Relaxed structures: MgAlPO5

Shear strain was applied to MgAlPO5 between [010] and [001]. The strain is the decrease of the right angle between them, in hundredths of a radian. Indices refer to the conventional cell of the ordered crystal (P21/c). Only the atoms relaxed in the strained cells.

MgAlPO5 (P21/c), relaxed in PBEsol:
{"group": "P2_1/c", "cell": {"a": 7.121, "b": 10.374, "c": 5.473, "beta": 98.45}, "sites": [["Al", "4e", 0.3589, 0.1744, 0.5572], ["Mg", "4e", 0.0144, 0.1421, 0.1174], ["O", "4e", 0.0855, 0.6853, 0.0584], ["O", "4e", 0.1107, 0.5453, 0.6863], ["O", "4e", 0.2677, 0.2192, 0.2557], ["O", "4e", 0.2843, 0.0147, 0.6075], ["O", "4e", 0.3919, 0.6768, 0.8798], ["P", "4e", 0.2188, 0.5982, 0.9312]]}

MgAlPO5 (P21/c), +1.12% shear strain between [010] and [001], relaxed in PBEsol:
{"group": "P-1", "cell": {"a": 5.473, "b": 7.121, "c": 10.374, "alpha": 89.91, "beta": 89.36, "gamma": 81.55}, "sites": [["Al", "2i", 0.0565, 0.6406, 0.3249], ["Al", "2i", 0.4419, 0.3584, 0.8262], ["Mg", "2i", 0.1176, 0.9863, 0.142], ["Mg", "2i", 0.3827, 0.0151, 0.6422], ["O", "2i", 0.0583, 0.9143, 0.6845], ["O", "2i", 0.1073, 0.7152, 0.4842], ["O", "2i", 0.1206, 0.3915, 0.3228], ["O", "2i", 0.1856, 0.889, 0.9548], ["O", "2i", 0.2442, 0.2681, 0.72], ["O", "2i", 0.2558, 0.7328, 0.2185], ["O", "2i", 0.3131, 0.1104, 0.4547], ["O", "2i", 0.3802, 0.6076, 0.8235], ["O", "2i", 0.3923, 0.2838, 0.9864], ["O", "2i", 0.4416, 0.0853, 0.1861], ["P", "2i", 0.0689, 0.2186, 0.4021], ["P", "2i", 0.4313, 0.781, 0.9014]]}

MgAlPO5 (P21/c), +2.25% shear strain between [010] and [001], relaxed in PBEsol:
{"group": "P-1", "cell": {"a": 5.473, "b": 7.121, "c": 10.374, "alpha": 89.81, "beta": 88.71, "gamma": 81.55}, "sites": [["Al", "2i", 0.0558, 0.6401, 0.3243], ["Al", "2i", 0.4411, 0.3577, 0.8269], ["Mg", "2i", 0.1177, 0.9871, 0.1419], ["Mg", "2i", 0.3827, 0.0157, 0.6423], ["O", "2i", 0.0582, 0.9141, 0.6837], ["O", "2i", 0.1072, 0.7147, 0.4831], ["O", "2i", 0.121, 0.3911, 0.3224], ["O", "2i", 0.1849, 0.8886, 0.9549], ["O", "2i", 0.2442, 0.2685, 0.7208], ["O", "2i", 0.2559, 0.7333, 0.2177], ["O", "2i", 0.3126, 0.1102, 0.4546], ["O", "2i", 0.3807, 0.607, 0.8239], ["O", "2i", 0.3919, 0.2832, 0.9876], ["O", "2i", 0.4416, 0.0851, 0.1869], ["P", "2i", 0.069, 0.2184, 0.4024], ["P", "2i", 0.4314, 0.7807, 0.9011]]}

MgAlPO5 (P21/c), +3.38% shear strain between [010] and [001], relaxed in PBEsol:
{"group": "P-1", "cell": {"a": 5.473, "b": 7.121, "c": 10.375, "alpha": 89.72, "beta": 88.06, "gamma": 81.55}, "sites": [["Al", "2i", 0.0551, 0.6398, 0.3236], ["Al", "2i", 0.4402, 0.3571, 0.8276], ["Mg", "2i", 0.118, 0.9879, 0.1417], ["Mg", "2i", 0.3827, 0.0163, 0.6424], ["O", "2i", 0.058, 0.9138, 0.6829], ["O", "2i", 0.1071, 0.7142, 0.482], ["O", "2i", 0.1214, 0.3908, 0.3221], ["O", "2i", 0.1842, 0.8881, 0.9551], ["O", "2i", 0.2441, 0.2688, 0.7216], ["O", "2i", 0.2561, 0.7338, 0.2169], ["O", "2i", 0.312, 0.1101, 0.4546], ["O", "2i", 0.3812, 0.6064, 0.8243], ["O", "2i", 0.3915, 0.2826, 0.9887], ["O", "2i", 0.4418, 0.0849, 0.1878], ["P", "2i", 0.0691, 0.2182, 0.4027], ["P", "2i", 0.4314, 0.7804, 0.9008]]}
